Relaxed structures: Nb3AsP2

The amount of C in Nb3AsP2 was varied, by putting it in place of one As atom (site 1 of 2) in cells of 36 and 24 atoms. In each cell the atoms and the lattice relaxed.

Nb3AsP2 (Cm), relaxed in PBEsol (Quantum ESPRESSO):
{"group": "Cm", "cell": {"a": 15.21, "b": 3.357, "c": 10.095, "beta": 131.51}, "sites": [["As", "2a", 0.0812, 0, 0.414], ["As", "2a", 0.3295, 0, 0.4967], ["Nb", "2a", 0, 0.5, 0.5036], ["Nb", "2a", 0.0022, 0.5, 0.8373], ["Nb", "2a", 0.2481, 0.5, 0.2412], ["Nb", "2a", 0.2509, 0.5, 0.9179], ["Nb", "2a", 0.2525, 0.5, 0.5933], ["Nb", "2a", 0.4986, 0, 0.1596], ["P", "2a", 0.0823, 0, 0.0806], ["P", "2a", 0.0832, 0, 0.7512], ["P", "2a", 0.3331, 0, 0.8343], ["P", "2a", 0.3342, 0, 0.1661]]}

Nb3AsP2 (Cm), relaxed in LAK (VASP):
{"group": "Cm", "cell": {"a": 15.509, "b": 3.402, "c": 10.227, "beta": 131.2}, "sites": [["As", "2a", 0.1697, 0.5, 0.5025], ["As", "2a", 0.418, 0.5, 0.5852], ["Nb", "2a", 0.0004, 0.5, 0.4971], ["Nb", "2a", 0.0021, 0.5, 0.8408], ["Nb", "2a", 0.2478, 0, 0.4074], ["Nb", "2a", 0.2497, 0, 0.0827], ["Nb", "2a", 0.2524, 0, 0.759], ["Nb", "2a", 0.4981, 0, 0.1629], ["P", "2a", 0.1657, 0.5, 0.8335], ["P", "2a", 0.1665, 0.5, 0.1655], ["P", "2a", 0.4166, 0.5, 0.2487], ["P", "2a", 0.4174, 0.5, 0.9187]]}

C substituting for As (site 1 of 2) in Nb3AsP2 (Cm), 16.7% C, relaxed in PBEsol (Quantum ESPRESSO):
36
Lattice="-7.5663 -4.9919 0.0392 7.5663 -4.9919 -0.0392 0.9623 4.9919 7.5106" pbc="T T T"
P 0.741 -6.656 0.611
P 0.674 -3.348 0.617
P 0.674 0.02 0.617
P 3.953 -3.294 1.219
Nb -1.085 -1.664 1.202
Nb -1.1 -8.196 1.319
Nb -1.1 -5.115 1.319
P -3.614 -5.026 1.258
P -3.606 -1.664 1.267
Nb 2.171 -4.979 1.796
Nb -5.395 -3.341 1.835
Nb 2.131 -1.664 1.804
As -1.504 -3.323 3.119
C 6.068 -1.664 3.124
As -1.504 -0.005 3.119
As 1.706 -6.656 3.698
As 1.73 -3.355 3.738
Nb 4.355 -3.193 3.72
Nb 4.355 -0.135 3.72
As 1.73 0.027 3.738
Nb -3.33 -1.664 3.791
Nb -0.182 -5.089 4.379
Nb -0.182 1.761 4.379
Nb -0.081 -1.664 4.469
P -3.693 -3.348 5.626
P -3.693 0.02 5.626
P 3.868 -1.664 5.658
P 7.078 -1.664 6.232
P -0.456 -3.356 6.289
Nb 2.066 -3.332 6.283
P -0.456 0.028 6.289
Nb 2.066 0.004 6.283
Nb 2.063 3.328 6.276
Nb -2.265 -1.664 6.879
Nb 5.297 0.01 6.878
Nb -2.269 1.654 6.917

C substituting for As (site 1 of 2) in Nb3AsP2 (Cm), 25% C, relaxed in PBEsol (Quantum ESPRESSO):
24
Lattice="0.0005 -6.636 -0.0015 7.5404 1.6584 -0.0321 0.9657 -1.6574 7.481" pbc="T T T"
P 0.626 -6.636 0.633
P 0.745 -3.321 0.605
P 3.938 -3.306 1.219
P 3.943 -0.013 1.216
Nb 6.443 -3.192 1.268
Nb 6.444 -0.134 1.288
Nb 2.157 -4.994 1.793
Nb 2.14 -1.643 1.789
As 6.036 -4.977 3.065
C 6.065 -1.658 3.126
As 1.69 -6.639 3.726
As 1.762 -3.316 3.699
Nb 4.35 -3.173 3.704
Nb 4.329 -0.134 3.709
Nb 7.37 -3.209 4.328
Nb 7.366 -0.109 4.333
P 3.878 -4.978 5.521
P 3.857 -1.654 5.645
P 7.09 -4.972 6.193
Nb 2.062 -6.635 6.256
Nb 2.064 -3.317 6.257
P 7.079 -1.661 6.262
Nb 5.29 -6.623 6.844
Nb 5.282 -3.33 6.828

C substituting for As (site 1 of 2) in Nb3AsP2 (Cm), 25% C, relaxed in LAK (VASP):
24
Lattice="0.0004 -6.7306 -0.0018 7.682 1.6822 0.0024 1.0185 -1.6807 7.6183" pbc="T T T"
P 0.657 -6.731 0.647
P 0.758 -3.367 0.627
P 4.022 -3.353 1.263
Nb 6.566 -3.245 1.315
Nb 6.567 -0.127 1.33
P 4.024 -0.013 1.263
Nb 2.2 -5.061 1.834
Nb 2.186 -1.67 1.831
As 6.17 -5.048 3.15
C 6.191 -1.682 3.21
As 1.748 -6.734 3.802
As 1.81 -3.363 3.778
Nb 4.447 -3.224 3.789
Nb 4.427 -0.128 3.793
Nb 7.528 -3.258 4.433
Nb 7.522 -0.107 4.44
P 3.978 -5.048 5.652
P 3.961 -1.677 5.761
P 7.254 -5.043 6.339
Nb 2.125 -6.728 6.373
Nb 2.127 -3.364 6.375
P 7.242 -1.685 6.396
Nb 5.418 -6.719 6.987
Nb 5.412 -3.374 6.972
